Relaxed structures: TaAs2

Shear strain was applied to TaAs2 between [010] and [001]. The strain is the decrease of the right angle between them, in hundredths of a radian. Only the atoms relaxed in the strained cells.

TaAs2 (C2/m), relaxed in WC (Quantum ESPRESSO):
{"group": "C2/m", "cell": {"a": 9.37, "b": 3.384, "c": 7.769, "beta": 119.74}, "sites": [["As", "4i", 0.0945, 0.5, 0.8912], ["As", "4i", 0.1403, 0, 0.5273], ["Ta", "4i", 0.1568, 0, 0.1951]]}

TaAs2 (C2/m), relaxed in LDA (SIESTA):
{"group": "C2/m", "cell": {"a": 9.329, "b": 3.363, "c": 7.703, "beta": 119.7}, "sites": [["As", "4i", 0.0936, 0.5, 0.89], ["As", "4i", 0.1407, 0, 0.528], ["Ta", "4i", 0.1568, 0, 0.1948]]}

TaAs2 (C2/m), +0.75% shear strain between [010] and [001], relaxed in r2SCAN (VASP):
{"group": "P-1", "cell": {"a": 3.422, "b": 4.981, "c": 7.019, "alpha": 91.56, "beta": 103.77, "gamma": 109.88}, "sites": [["As", "2i", 0.3008, 0.7052, 0.8942], ["As", "2i", 0.3886, 0.2484, 0.528], ["Ta", "2i", 0.0386, 0.8811, 0.1963]]}

TaAs2 (C2/m), +0.75% shear strain between [010] and [001], relaxed in PBEsol (GPAW):
{"group": "P-1", "cell": {"a": 3.374, "b": 4.962, "c": 6.985, "alpha": 91.89, "beta": 103.63, "gamma": 109.66}, "sites": [["As", "2i", 0.298, 0.7021, 0.8913], ["As", "2i", 0.3874, 0.2467, 0.5273], ["Ta", "2i", 0.0382, 0.8815, 0.1951]]}

TaAs2 (C2/m), +0.75% shear strain between [010] and [001], relaxed in WC (Quantum ESPRESSO):
{"group": "P-1", "cell": {"a": 3.385, "b": 4.975, "c": 6.995, "alpha": 91.87, "beta": 103.66, "gamma": 109.68}, "sites": [["As", "2i", 0.2982, 0.7024, 0.8912], ["As", "2i", 0.3875, 0.2468, 0.5274], ["Ta", "2i", 0.0382, 0.8815, 0.1951]]}

TaAs2 (C2/m), +0.75% shear strain between [010] and [001], relaxed in LDA (SIESTA):
{"group": "P-1", "cell": {"a": 3.363, "b": 4.953, "c": 6.942, "alpha": 92.04, "beta": 103.68, "gamma": 109.64}, "sites": [["As", "2i", 0.2976, 0.7027, 0.89], ["As", "2i", 0.3877, 0.2466, 0.528], ["Ta", "2i", 0.0378, 0.8811, 0.1947]]}

TaAs2 (C2/m), +1.5% shear strain between [010] and [001], relaxed in r2SCAN (VASP):
{"group": "P-1", "cell": {"a": 3.422, "b": 4.975, "c": 7.009, "alpha": 91.73, "beta": 103.44, "gamma": 109.69}, "sites": [["As", "2i", 0.3019, 0.7051, 0.8942], ["As", "2i", 0.3889, 0.2484, 0.528], ["Ta", "2i", 0.0385, 0.8811, 0.1963]]}

TaAs2 (C2/m), +1.5% shear strain between [010] and [001], relaxed in PBEsol (GPAW):
{"group": "P-1", "cell": {"a": 3.374, "b": 4.956, "c": 6.975, "alpha": 92.06, "beta": 103.3, "gamma": 109.47}, "sites": [["As", "2i", 0.2994, 0.702, 0.8913], ["As", "2i", 0.3879, 0.2467, 0.5273], ["Ta", "2i", 0.0381, 0.8816, 0.1951]]}

TaAs2 (C2/m), +1.5% shear strain between [010] and [001], relaxed in WC (Quantum ESPRESSO):
{"group": "P-1", "cell": {"a": 3.385, "b": 4.969, "c": 6.985, "alpha": 92.04, "beta": 103.33, "gamma": 109.49}, "sites": [["As", "2i", 0.2995, 0.7024, 0.8912], ["As", "2i", 0.388, 0.2468, 0.5274], ["Ta", "2i", 0.0381, 0.8815, 0.1951]]}

TaAs2 (C2/m), +1.5% shear strain between [010] and [001], relaxed in LDA (SIESTA):
{"group": "P-1", "cell": {"a": 3.363, "b": 4.947, "c": 6.932, "alpha": 92.21, "beta": 103.35, "gamma": 109.45}, "sites": [["As", "2i", 0.2988, 0.7027, 0.89], ["As", "2i", 0.3881, 0.2466, 0.528], ["Ta", "2i", 0.0377, 0.8811, 0.1948]]}

TaAs2 (C2/m), +2.25% shear strain between [010] and [001], relaxed in r2SCAN (VASP):
{"group": "P-1", "cell": {"a": 3.422, "b": 4.969, "c": 6.999, "alpha": 91.9, "beta": 103.11, "gamma": 109.5}, "sites": [["As", "2i", 0.303, 0.7051, 0.8942], ["As", "2i", 0.3893, 0.2484, 0.528], ["Ta", "2i", 0.0385, 0.8811, 0.1963]]}

TaAs2 (C2/m), +2.25% shear strain between [010] and [001], relaxed in PBEsol (GPAW):
{"group": "P-1", "cell": {"a": 3.374, "b": 4.95, "c": 6.966, "alpha": 92.22, "beta": 102.98, "gamma": 109.29}, "sites": [["As", "2i", 0.3007, 0.7019, 0.8913], ["As", "2i", 0.3884, 0.2468, 0.5273], ["Ta", "2i", 0.0381, 0.8816, 0.1952]]}

TaAs2 (C2/m), +2.25% shear strain between [010] and [001], relaxed in WC (Quantum ESPRESSO):
{"group": "P-1", "cell": {"a": 3.385, "b": 4.963, "c": 6.975, "alpha": 92.2, "beta": 103.01, "gamma": 109.3}, "sites": [["As", "2i", 0.3008, 0.7024, 0.8912], ["As", "2i", 0.3885, 0.2468, 0.5275], ["Ta", "2i", 0.038, 0.8814, 0.1952]]}

TaAs2 (C2/m), +2.25% shear strain between [010] and [001], relaxed in LDA (SIESTA):
{"group": "P-1", "cell": {"a": 3.363, "b": 4.941, "c": 6.922, "alpha": 92.37, "beta": 103.03, "gamma": 109.26}, "sites": [["As", "2i", 0.2999, 0.7027, 0.8899], ["As", "2i", 0.3886, 0.2467, 0.5281], ["Ta", "2i", 0.0377, 0.8811, 0.1948]]}
